Tetragonal MgScGe2 from first principles

The starting structure is a calculated one from the Alexandria database (agm001214643).

How was it computed?
r2SCAN: meta-GGA DFT (our DFT code), gave the structure
HSE06: hybrid DFT (our DFT code), relaxed for itself

Computing times, on virtual CPUs of a shared AMD EPYC server
Method | k-points | One run
r2SCAN (our DFT code) | 9×9×10 | 29 s on 1 CPU
r2SCAN (VASP) | 9×9×10 | not given
MS-B86bl (VASP) | 9×9×10 | not given
r2SCAN+D3(BJ)-ATM (our DFT code) | 9×9×10 | 60 s on 1 CPU
HSE06 (our DFT code) | 7×7×8 | 44 s on 2 CPUs
HISS (our DFT code) | 7×7×8 | 44 s on 2 CPUs
One run is the wall time to compute the 4-atom cell from scratch, at fixed geometry with those k-points, plus any analysis of its bands, orbitals and charges, which differs between methods.

The plasma energy is the unscreened one, from the bands' slopes on the Fermi surface, which was sampled on a fine grid of its own, and not on the k-mesh. It is not the plasmon's energy, which is shifted by transitions between bands. Among metals that have been measured, Drude fits to optical data mostly come within 10% of such values for simple and noble metals. They are up to about 40% lower for transition metals and their compounds, and lower still for strongly correlated ones. The mean over directions is a root mean square. The product ρλ of resistivity and mean free path follows from the Fermi surface alone, which was sampled on a fine grid of its own, and not on the k-mesh. It assumes one mean free path λ for all electrons, and gives neither ρ nor λ by itself. The smaller it is, the less resistivity a thin film's or wire's surfaces add. As a guide to real films it is rough: among metals that have been measured, fits to resistivity against thickness match it for some, and are larger for most, at times tenfold. The mean over directions is a harmonic one, and can be far from the value in any one direction: here the values in the basal plane and along c differ by a factor of up to 1.6. HSE06 tends to make a metal's bands too wide and its moments too large, so a GGA is often nearer to measurement.

Where are the atoms?
The crystal is tetragonal (P4/mmm). Its primitive cell in fractional coordinates:
a, b, c = 4.362, 4.362, 3.876 Å; α, β, γ = 90°, 90°, 90°
Mg 0.5 0.5 0
Sc 0 0 0
Ge 0 0.5 0.5
Ge 0.5 0 0.5

What does the calculation predict?
Property | r2SCAN | HSE06
Formation energy (eV/atom) | −0.437 | −0.429
Volume per atom (Å³) | 18.43 | 18.50
Drude plasma energy (mean over directions), in eV | 7.03 | n/a
Resistivity times mean free path, ρλ (mean over directions), in 10⁻¹⁶ Ω m² | 9.39 | n/a

It has no band gap in r2SCAN, and the states at the Fermi level are mainly Ge p and Sc d. It has none in HSE06 or HISS either.

What is known of its stability?
At 0 K, r2SCAN finds no imaginary vibration at the zone centre, though PBEsol in our DFT code finds an imaginary vibration in a supercell of 576 atoms, which may only come from too few k-points.